Relaxed structures: AsP

Sheets with different numbers of (100) layers were taken from layered AsP, stacked as in the bulk. Indices refer to the conventional cell of the ordered crystal (C2/m). On the hexagonal axes of the simpler crystal in which P and As aren't told apart, (100) is of the type {0001}. Each sheet stands free in vacuum, and its atoms and in-plane lattice relaxed.

AsP (C2/m), relaxed in rVV10 (our DFT code):
{"group": "C2/m", "cell": {"a": 8.074, "b": 3.623, "c": 6.265, "beta": 104.67}, "sites": [["As", "4i", 0.0872, 0, 0.3531], ["P", "4i", 0.0734, 0.5, 0.8671]]}

AsP (C2/m), relaxed in r2SCAN+D3(BJ) (GPAW):
{"group": "C2/m", "cell": {"a": 8.087, "b": 3.522, "c": 6.098, "beta": 104.27}, "sites": [["As", "4i", 0.0857, 0, 0.3536], ["P", "4i", 0.0732, 0.5, 0.8658]]}

A sheet of AsP (C2/m), 1 layer, relaxed in rVV10 (our DFT code):
4
Lattice="6.0135 0 0 0 3.4857 0 0 0 14.3613" pbc="T T F"
As 1.969 0 6.45
P 5.052 1.743 6.587
P 0.962 1.743 7.774
As 4.044 0 7.911

A sheet of AsP (C2/m), 1 layer, relaxed in r2SCAN+D3(BJ) (GPAW):
4
Lattice="5.909 0 0 0 3.4232 0 0 0 14.3613" pbc="T T F"
As 1.94 0 6.464
P 4.958 1.712 6.594
P 0.951 1.712 7.767
As 3.969 0 7.897

A sheet of AsP (C2/m), 2 layers, relaxed in rVV10 (our DFT code):
8
Lattice="6.0431 0 0 0 3.5022 0 0 0 18.2692" pbc="T T F"
As 1.992 0 6.089
P 5.098 1.751 6.23
P 0.985 1.751 7.412
As 4.081 0 7.544
As 2.96 1.751 10.726
P 0.013 0 10.857
P 1.943 0 12.039
As 5.049 1.751 12.18

A sheet of AsP (C2/m), 2 layers, relaxed in r2SCAN+D3(BJ) (GPAW):
8
Lattice="5.9192 0 0 0 3.4281 0 0 0 18.2692" pbc="T T F"
As 1.965 0 6.022
P 4.993 1.714 6.152
P 0.977 1.714 7.326
As 3.999 0 7.45
As 2.897 1.714 10.819
P 0 0 10.943
P 1.904 0 12.117
As 4.931 1.714 12.247

A sheet of AsP (C2/m), 3 layers, relaxed in rVV10 (our DFT code):
12
Lattice="6.0608 0 0 0 3.5123 0 0 0 22.1771" pbc="T T F"
As 2.006 0 5.788
P 5.123 1.756 5.923
P 0.994 1.756 7.107
As 4.105 0 7.236
As 2.982 1.756 10.364
P 0.033 0 10.5
P 1.967 0 11.677
As 5.079 1.756 11.813
As 3.957 0 14.941
P 1.007 1.756 15.07
P 2.939 1.756 16.254
As 6.055 0 16.389

A sheet of AsP (C2/m), 3 layers, relaxed in r2SCAN+D3(BJ) (GPAW):
12
Lattice="5.9235 0 0 0 3.4305 0 0 0 22.1771" pbc="T T F"
As 1.977 0 5.6
P 5.007 1.715 5.73
P 0.988 1.715 6.903
As 4.013 0 7.027
As 2.92 1.715 10.378
P 0.027 0 10.501
P 1.929 0 11.676
As 4.959 1.715 11.8
As 3.866 0 15.15
P 0.968 1.715 15.274
P 2.872 1.715 16.447
As 5.902 0 16.577

A sheet of AsP (C2/m), 5 layers, relaxed in rVV10 (our DFT code):
20
Lattice="6.1595 0 0 0 3.5626 0 0 0 29.9929" pbc="T T F"
As 2.028 0 6.009
P 5.215 1.781 6.134
P 1.003 1.781 7.311
As 4.176 0 7.423
As 3.032 1.781 10.219
P 0.056 0 10.345
P 2.001 0 11.502
As 5.178 1.781 11.622
As 4.038 0 14.301
P 1.063 1.781 14.417
P 3.003 1.781 15.576
As 0.029 0 15.691
As 5.048 1.781 18.371
P 2.065 0 18.49
P 4.011 0 19.648
As 1.035 1.781 19.774
As 6.05 0 22.57
P 3.064 1.781 22.682
P 5.011 1.781 23.859
As 2.038 0 23.984
